Crystal record: La2Ag3AlSn4 (P-4m2)

The starting structure is a calculated one from the Alexandria database (agm004526029).

The geometry is from PBEsol (VASP, 520 eV cutoff) under symmetry constraints. Single-point runs followed with the hybrid HSE06 (VASP). Values from the machine-learned potential PET-OMAD-S and r2SCAN (GPAW) follow a separate relaxation.

Computing times, on virtual CPUs of a shared Intel Xeon server
Method | k-points | One run
PBEsol (VASP) | 7×7×3 | not given
r2SCAN (GPAW) | 7×7×3 | 19 min on 8 CPUs
mTASK (VASP) | 7×7×3 | not given
HSE06 (VASP) | 8×8×4 | not given
PET-OMAD-S | n/a | under 1 s on 1 CPU
One run is the wall time to compute the 10-atom cell from scratch, at fixed geometry with those k-points, plus any analysis of its bands, orbitals and charges, which differs between methods. HSE06 (VASP) takes its exact exchange from every second k-point along each axis.

A machine-learned potential finds that this structure, once disturbed, distorts and gains at least 9 meV per atom. Optical values are for the mean permittivity over polarisations, from direct transitions, broadened by 0.1 eV or more, and lack excitons, local fields and phonons. They have a k-mesh of their own (10×10×4), which can leave them a few per cent off. Free electrons have Gaussian fillings of 0.2 eV here, and an assumed damping of 0.1 eV. In tests on known metals, the reflectance of orange or red light was typically 5 points off, but up to 30 in coloured ones such as copper and gold. In tests on known crystals, the index and extinction at 193 nm were typically 0.1 off, and at times 0.6. HSE06 tends to make a metal's bands too wide and its moments too large, so a GGA is often nearer to measurement. The density of states is a broadened average over interpolated bands, and can be 20% or more from the value at the Fermi level itself.

Tetragonal, P-4m2 (No. 115), with a = 4.546 Å, c = 11.530 Å
Al 1b (1/2, 1/2, 0)
Ag 1a (0, 0, 0), 2g (1/2, 0, 0.3623)
Sn 1c (1/2, 1/2, 1/2), 1d (0, 0, 1/2), 2g (1/2, 0, 0.1362)
La 2g (0, 1/2, 0.2476)

Property | Method and value
Formation energy (eV/atom) | PBEsol gives −0.449, PET-OMAD-S gives −0.430, r2SCAN gives −0.434
Volume per atom (Å³) | PBEsol gives 23.83, PET-OMAD-S gives 23.78, r2SCAN gives 24.63
Reflectance at 589 nm (%) | PBEsol gives 57.1
Refractive index at 589 nm | PBEsol gives 3.22
Extinction coefficient at 193 nm | PBEsol gives 2.00
Density of states at E_F (states/eV per atom) | PBEsol gives 0.26, HSE06 gives 0.18, r2SCAN gives 0.21

It has no band gap in PBEsol. It has none in HSE06 either.

At 0 K, PET-OMAD-S finds it unstable, with imaginary vibration at the zone centre (down to 46i cm⁻¹).